La2B2O4SeS (Cm)

This crystal was modelled from YBO2Se (Cmc21) by replacing 50% of the Se by S in an ordered pattern, then replacing Y by La.

Method
The geometry is from r2SCAN (our DFT code, 500 eV cutoff) under symmetry constraints. Single-point runs followed with the hybrid HSE06 (VASP). Values from PBEsol (our DFT code) follow a separate relaxation.

Computing times, on virtual CPUs of a shared AMD EPYC server
Method | k-points | One run
r2SCAN (our DFT code) | 5×5×6 | 97 s on 1 CPU
PBEsol (our DFT code) | 5×5×6 | 77 s on 1 CPU
r2SCAN+D3(BJ) (our DFT code) | 5×5×6 | 75 s on 1 CPU
DD-PBE0+SOC (our DFT code) | 3×3×4 | 3.9 min on 4 CPUs
HSE06 (VASP) | 3×3×4 | not given
HSE06+BSE (VASP) | 5×5×7 | not given
One run is the wall time to compute the 10-atom cell from scratch, at fixed geometry with those k-points, plus any analysis of its bands, orbitals and charges, which differs between methods. One run of DD-PBE0+SOC (our DFT code) leaves out the run for its permittivity. The time of a method with +BSE in its name includes its semilocal bands and screening, but not the run whose gap it borrows.

The formation energy's elemental references include the S8 molecule.

Structure
The crystal is monoclinic (Cm). Its primitive cell in fractional coordinates:
a, b, c = 9.331, 9.331, 4.306 Å; α, β, γ = 90.05°, 89.95°, 143.8°
B 0.9622 0.0378 0.0881
B 0.0368 0.9632 0.5878
O 0.9718 0.0282 0.4115
O 0.0275 0.9725 0.9113
O 0.8917 0.1083 0.9881
O 0.1076 0.8924 0.4881
S 0.7044 0.2956 0.9977
Se 0.3001 0.6999 0.4966
La 0.8212 0.1788 0.5022
La 0.1767 0.8233 0.0011

Properties
Property | Method and value
Band gap (eV) | r2SCAN gives 3.07, HSE06 gives 3.71, PBEsol gives 2.59
Formation energy (eV/atom) | r2SCAN gives −2.774, PBEsol gives −2.559
Volume per atom (Å³) | r2SCAN gives 22.14, PBEsol gives 21.67
Mean static permittivity | r2SCAN gives 9.4, PBEsol gives 9.7
Harmonic-mean electron mass (m_e) | PBEsol gives 3.208
Mean electronic permittivity | r2SCAN gives 3.65, PBEsol gives 4.00

In r2SCAN the gap is indirect; the valence edge is mainly Se p and S p; the conduction edge is mainly La d and La f.

Stability
At 0 K, r2SCAN finds no imaginary vibration at the zone centre, though PBEsol finds almost no stiffness against one strain.